Relaxed structures: In2PAs

The amount of Si in In2PAs was varied, by putting it in place of one As atom (site 3 of 3) in cells of 48 and 24 atoms. In each cell the atoms and the lattice relaxed.

Si substituting for As (site 3 of 3) in In2PAs (P3m1), 8.33% Si, spin-polarized, relaxed in r2SCAN:
{"group": "P3m1", "cell": {"a": 8.476, "c": 20.871}, "sites": [["As", "1a", 0, 0, 0.4563], ["As", "1b", "1/3", "2/3", 0.7898], ["As", "3d", 0.0001, 0.5, 0.4563], ["As", "3d", 0.0023, 0.5011, 0.9607], ["As", "3d", 0.332, 0.166, 0.789], ["In", "1a", 0, 0, 0.3297], ["In", "1a", 0, 0, 0.837], ["In", "1b", "1/3", "2/3", 0.1685], ["In", "1b", "1/3", "2/3", 0.6631], ["In", "1c", "2/3", "1/3", 0.0047], ["In", "1c", "2/3", "1/3", 0.5005], ["In", "3d", 0.1627, 0.3255, 0.0061], ["In", "3d", 0.1667, 0.3334, 0.5009], ["In", "3d", 0.3334, 0.1667, 0.1677], ["In", "3d", 0.3339, 0.167, 0.6626], ["In", "3d", 0.5001, 0.0001, 0.33], ["In", "3d", 0.5006, 0.0013, 0.8341], ["P", "1b", "1/3", "2/3", 0.2911], ["P", "1c", "2/3", "1/3", 0.1276], ["P", "1c", "2/3", "1/3", 0.6229], ["P", "3d", 0.1667, 0.3334, 0.6235], ["P", "3d", 0.1672, 0.3345, 0.1285], ["P", "3d", 0.3336, 0.1668, 0.2905], ["Si", "1a", 0, 0, 0.9593]]}

Si substituting for As (site 3 of 3) in In2PAs (P3m1), 8.33% Si, spin-polarized, relaxed in PBEsol:
{"group": "P3m1", "cell": {"a": 8.439, "c": 20.77}, "sites": [["As", "1a", 0, 0, 0.4562], ["As", "1b", "1/3", "2/3", 0.7898], ["As", "3d", 0.0001, 0.5001, 0.4562], ["As", "3d", 0.0027, 0.5014, 0.9609], ["As", "3d", 0.3318, 0.1659, 0.7889], ["In", "1a", 0, 0, 0.3295], ["In", "1a", 0, 0, 0.8372], ["In", "1b", "1/3", "2/3", 0.1684], ["In", "1b", "1/3", "2/3", 0.663], ["In", "1c", "2/3", "1/3", 0.0047], ["In", "1c", "2/3", "1/3", 0.5006], ["In", "3d", 0.1624, 0.3249, 0.0062], ["In", "3d", 0.1667, 0.3334, 0.5009], ["In", "3d", 0.3334, 0.1667, 0.1676], ["In", "3d", 0.334, 0.167, 0.6625], ["In", "3d", 0.5001, 0.0001, 0.3297], ["In", "3d", 0.5007, 0.0014, 0.8343], ["P", "1b", "1/3", "2/3", 0.291], ["P", "1c", "2/3", "1/3", 0.1276], ["P", "1c", "2/3", "1/3", 0.6229], ["P", "3d", 0.1667, 0.3334, 0.6235], ["P", "3d", 0.1672, 0.3345, 0.1287], ["P", "3d", 0.3336, 0.1668, 0.2905], ["Si", "1a", 0, 0, 0.9595]]}

Si substituting for As (site 3 of 3) in In2PAs (P3m1), 16.7% Si, relaxed in r2SCAN:
24
Lattice="-2.1151 -3.6635 0 4.2302 0 0 0 0 41.8647" pbc="T T T"
In 0 0 0.106
P 0 0 2.663
In 2.115 -1.221 3.49
P 2.115 -1.221 6.049
In 0 -2.442 6.877
As 0 -2.442 9.511
In 0 0 10.456
P 0 0 13.003
In 2.115 -1.221 13.849
As 2.115 -1.221 16.474
In 0 -2.442 17.502
Si 0 -2.442 20.088
In 0 0 21.091
P 0 0 23.653
In 2.115 -1.221 24.48
P 2.115 -1.221 27.054
In 0 -2.442 27.868
As 0 -2.442 30.516
In 0 0 31.443
P 0 0 34.007
In 2.115 -1.221 34.826
As 2.115 -1.221 37.47
In 0 -2.442 38.401
As 0 -2.442 41.037

Si substituting for As (site 3 of 3) in In2PAs (P3m1), 16.7% Si, relaxed in PBEsol:
24
Lattice="-2.1054 -3.6466 0 4.2107 0 0 0 0 41.6841" pbc="T T T"
In 0 0 0.115
P 0 0 2.658
In 2.105 -1.216 3.48
P 2.105 -1.216 6.027
In 0 -2.431 6.849
As 0 -2.431 9.472
In 0 0 10.418
P 0 0 12.953
In 2.105 -1.216 13.792
As 2.105 -1.216 16.407
In 0 -2.431 17.433
Si 0 -2.431 20.007
In 0 0 20.994
P 0 0 23.545
In 2.105 -1.216 24.366
P 2.105 -1.216 26.929
In 0 -2.431 27.736
As 0 -2.431 30.375
In 0 0 31.304
P 0 0 33.856
In 2.105 -1.216 34.669
As 2.105 -1.216 37.304
In 0 -2.431 38.237
As 0 -2.431 40.862
